Relaxed structures: PbS

The outermost plane of Pb on both faces of a (001) film of PbS was replaced by Zn, Cd or Sn. The film has 10 atoms in its cell. They relaxed, at the in-plane lattice that an earlier step gave it.

A (001) film of PbS, about 15 Å thick, relaxed in LDA (GPAW):
10
Lattice="4.1377 0 0 0 4.1377 0 0 0 24.6903" pbc="T T F"
S 0 0 6.616
Pb 2.069 2.069 6.605
Pb 0 0 9.382
S 2.069 2.069 9.362
S 0 0 12.345
Pb 2.069 2.069 12.345
Pb 0 0 15.309
S 2.069 2.069 15.328
S 0 0 18.074
Pb 2.069 2.069 18.085

A (001) film of PbS, about 15 Å thick, with Zn for the outermost Pb, relaxed in LDA (GPAW):
10
Lattice="4.1377 0 0 0 4.1377 0 0 0 24.516" pbc="T T F"
S 0 0 6.537
Zn 2.069 2.069 6.915
Pb 0 0 9.224
S 2.069 2.069 9.216
S 0 0 12.258
Pb 2.069 2.069 12.258
Pb 0 0 15.292
S 2.069 2.069 15.3
Zn 2.069 2.069 17.601
S 0 0 17.979

A (001) film of PbS, about 15 Å thick, with Cd for the outermost Pb, relaxed in LDA (GPAW):
10
Lattice="4.1377 0 0 0 4.1377 0 0 0 24.516" pbc="T T F"
S 0 0 6.482
Cd 2.069 2.069 6.727
Pb 0 0 9.264
S 2.069 2.069 9.284
S 0 0 12.258
Pb 2.069 2.069 12.258
S 2.069 2.069 15.232
Pb 0 0 15.252
Cd 2.069 2.069 17.79
S 0 0 18.034

A (001) film of PbS, about 15 Å thick, with Sn for the outermost Pb, relaxed in LDA (GPAW):
10
Lattice="4.1377 0 0 0 4.1377 0 0 0 24.516" pbc="T T F"
S 0 0 6.553
Sn 2.069 2.069 6.578
S 2.069 2.069 9.235
Pb 0 0 9.284
S 0 0 12.258
Pb 2.069 2.069 12.258
Pb 0 0 15.232
S 2.069 2.069 15.281
Sn 2.069 2.069 17.938
S 0 0 17.963
